Relaxed structures: Mg2ScPd9

Hydrostatic pressure was applied to Mg2ScPd9. The atoms and the lattice relaxed at each pressure.

Mg2ScPd9 (R-3m), unstable to distortion according to a learned potential, relaxed in r2SCAN (VASP):
{"group": "R-3m", "cell": {"a": 5.164, "c": 26.446}, "sites": [["Mg", "6c", 0, 0, 0.1428], ["Pd", "3b", 0, 0, 0.5], ["Pd", "6c", 0, 0, 0.3336], ["Pd", "18h", 0.0032, 0.5016, 0.914], ["Sc", "3a", 0, 0, 0]]}

Mg2ScPd9 (R-3m), at 4 GPa, relaxed in r2SCAN (VASP):
{"group": "R-3m", "cell": {"a": 5.12, "c": 26.195}, "sites": [["Mg", "6c", 0, 0, 0.1431], ["Pd", "3b", 0, 0, 0.5], ["Pd", "6c", 0, 0, 0.3336], ["Pd", "18h", 0.0034, 0.5017, 0.9139], ["Sc", "3a", 0, 0, 0]]}

Mg2ScPd9 (R-3m), at 4 GPa, relaxed in PBEsol (VASP):
{"group": "R-3m", "cell": {"a": 5.091, "c": 25.947}, "sites": [["Mg", "6c", 0, 0, 0.1429], ["Pd", "3b", 0, 0, 0.5], ["Pd", "6c", 0, 0, 0.3336], ["Pd", "18h", 0.0033, 0.5017, 0.9142], ["Sc", "3a", 0, 0, 0]]}

Mg2ScPd9 (R-3m), at 8 GPa, relaxed in r2SCAN (VASP):
{"group": "R-3m", "cell": {"a": 5.082, "c": 25.979}, "sites": [["Mg", "6c", 0, 0, 0.1433], ["Pd", "3b", 0, 0, 0.5], ["Pd", "6c", 0, 0, 0.3336], ["Pd", "18h", 0.0036, 0.5018, 0.9138], ["Sc", "3a", 0, 0, 0]]}

Mg2ScPd9 (R-3m), at 8 GPa, relaxed in PBEsol (VASP):
{"group": "R-3m", "cell": {"a": 5.053, "c": 25.743}, "sites": [["Mg", "6c", 0, 0, 0.1431], ["Pd", "3b", 0, 0, 0.5], ["Pd", "6c", 0, 0, 0.3336], ["Pd", "18h", 0.0035, 0.5018, 0.9141], ["Sc", "3a", 0, 0, 0]]}

Mg2ScPd9 (R-3m), at 12 GPa, relaxed in r2SCAN (VASP):
{"group": "R-3m", "cell": {"a": 5.047, "c": 25.786}, "sites": [["Mg", "6c", 0, 0, 0.1434], ["Pd", "3b", 0, 0, 0.5], ["Pd", "6c", 0, 0, 0.3337], ["Pd", "18h", 0.0037, 0.5019, 0.9138], ["Sc", "3a", 0, 0, 0]]}

Mg2ScPd9 (R-3m), at 12 GPa, relaxed in PBEsol (VASP):
{"group": "R-3m", "cell": {"a": 5.02, "c": 25.56}, "sites": [["Mg", "6c", 0, 0, 0.1432], ["Pd", "3b", 0, 0, 0.5], ["Pd", "6c", 0, 0, 0.3337], ["Pd", "18h", 0.0037, 0.5018, 0.914], ["Sc", "3a", 0, 0, 0]]}

Mg2ScPd9 (R-3m), at 16 GPa, relaxed in r2SCAN (VASP):
{"group": "R-3m", "cell": {"a": 5.016, "c": 25.614}, "sites": [["Mg", "6c", 0, 0, 0.1435], ["Pd", "3b", 0, 0, 0.5], ["Pd", "6c", 0, 0, 0.3337], ["Pd", "18h", 0.0039, 0.5019, 0.9137], ["Sc", "3a", 0, 0, 0]]}

Mg2ScPd9 (R-3m), at 16 GPa, relaxed in PBEsol (VASP):
{"group": "R-3m", "cell": {"a": 4.989, "c": 25.396}, "sites": [["Mg", "6c", 0, 0, 0.1433], ["Pd", "3b", 0, 0, 0.5], ["Pd", "6c", 0, 0, 0.3337], ["Pd", "18h", 0.0038, 0.5019, 0.9139], ["Sc", "3a", 0, 0, 0]]}
